Relaxed structures: Pd

In pure Pd, a fraction x of the Pd atoms was replaced by Co. Every composition used one cell of 4 atoms, and the atoms and the lattice relaxed.

Pd (Fm-3m), relaxed in rSCAN (VASP):
{"group": "Fm-3m", "cell": {"a": 3.908}, "sites": [["Pd", "4a", 0, 0, 0]]}

CoPd3 (Pm-3m), spin-polarized, relaxed in PBEsol (VASP):
{"group": "Pm-3m", "cell": {"a": 3.798}, "sites": [["Co", "1a", 0, 0, 0], ["Pd", "3c", 0, 0.5, 0.5]]}

CoPd3 (Pm-3m), spin-polarized, relaxed in rSCAN (VASP):
{"group": "Pm-3m", "cell": {"a": 3.832}, "sites": [["Co", "1a", 0, 0, 0], ["Pd", "3c", 0, 0.5, 0.5]]}

CoPd (P4/mmm), spin-polarized, relaxed in PBEsol (VASP):
{"group": "P4/mmm", "cell": {"a": 2.625, "c": 3.676}, "sites": [["Co", "1a", 0, 0, 0], ["Pd", "1d", 0.5, 0.5, 0.5]]}

CoPd (P4/mmm), spin-polarized, relaxed in revPBE (Quantum ESPRESSO):
{"group": "P4/mmm", "cell": {"a": 2.695, "c": 3.762}, "sites": [["Co", "1a", 0, 0, 0], ["Pd", "1d", 0.5, 0.5, 0.5]]}

CoPd (P4/mmm), spin-polarized, relaxed in rSCAN (VASP):
{"group": "P4/mmm", "cell": {"a": 2.642, "c": 3.755}, "sites": [["Co", "1a", 0, 0, 0], ["Pd", "1d", 0.5, 0.5, 0.5]]}

Co3Pd (Pm-3m), spin-polarized, relaxed in rSCAN (VASP):
{"group": "Pm-3m", "cell": {"a": 3.629}, "sites": [["Co", "3d", 0, 0, 0.5], ["Pd", "1b", 0.5, 0.5, 0.5]]}

Co (Fm-3m), spin-polarized, relaxed in revPBE (Quantum ESPRESSO):
{"group": "Fm-3m", "cell": {"a": 3.547}, "sites": [["Co", "4a", 0, 0, 0]]}

Co (Fm-3m), spin-polarized, relaxed in rSCAN (VASP):
{"group": "Fm-3m", "cell": {"a": 3.506}, "sites": [["Co", "4a", 0, 0, 0]]}
